Crystal record: SrSn5 (P6/mmm)

SrSn5 was built from SrIn5 (P6/mmm) by replacing In by Sn.

How was it computed?
PBEsol: plane-wave DFT (our DFT code), gave the structure
MACE-MPA-0: machine-learned potential, relaxed for itself

Computing times, on virtual CPUs of a shared AMD EPYC server
Method | k-points | One run
PBEsol (our DFT code) | 8×8×5 | 20 s on 1 CPU
r2SCAN (our DFT code) | 8×8×5 | 33 s on 1 CPU
mBEEF (VASP) | 8×8×5 | not given
HSE06 (our DFT code) | 7×7×4 | 45 s on 4 CPUs
MACE-MPA-0 | n/a | under 1 s on 1 CPU
One run is the wall time to compute the 6-atom cell from scratch, at fixed geometry with those k-points, plus any analysis of its bands, orbitals and charges, which differs between methods.

PBEsol: This metal's shear constants change too much with the k-mesh or smearing to give. The plasma energy is the unscreened one, from the bands' slopes on the Fermi surface, which was sampled on a fine grid of its own, and not on the k-mesh. It is not the plasmon's energy, which is shifted by transitions between bands. Among metals that have been measured, Drude fits to optical data mostly come within 10% of such values for simple and noble metals. They are up to about 40% lower for transition metals and their compounds, and lower still for strongly correlated ones. The mean over directions is a root mean square. The resistivity is only the part that phonons cause in a perfect, ordered crystal, by the Boltzmann equation with harmonic phonons and no thermal expansion. In tests, half of 74 compounds measured 1.1 to 2 times r2SCAN's value, or 1.2 to 2.1 times PBEsol's, in part from their defects. A quarter measured more, carbides often several times as much, and a few about a third less than was computed. The mean over directions is the inverse of the mean conductivity, and is near a polycrystal's value.

Where are the atoms?
data_SrSn5
_symmetry_space_group_name_H-M 'P6/mmm'
_symmetry_Int_Tables_number 191
_cell_length_a 5.37
_cell_length_b 5.37
_cell_length_c 6.633
_cell_angle_alpha 90
_cell_angle_beta 90
_cell_angle_gamma 120
loop_
_atom_site_label
_atom_site_fract_x
_atom_site_fract_y
_atom_site_fract_z
Sr1 0 0 0
Sn1 0 0 0.5
Sn2 0.3333 0.6667 0.2726

What does the calculation predict?
Property | PBEsol | MACE-MPA-0
Formation energy (eV/atom) | −0.323 | −0.263
Volume per atom (Å³) | 27.61 | 28.98
Resistivity from phonons at 300 K (mean over directions), in μΩ cm | 29.0 | n/a
Drude plasma energy (mean over directions), in eV | 6.69 | n/a

It has no band gap in PBEsol, and the states at the Fermi level are mainly Sn p. It has none in HSE06 either.

What is known of its stability?
At 0 K, PBEsol finds no imaginary vibration in a supercell of 48 atoms, though r2SCAN in our DFT code finds an imaginary vibration in a supercell of 48 atoms, which may only come from too few k-points.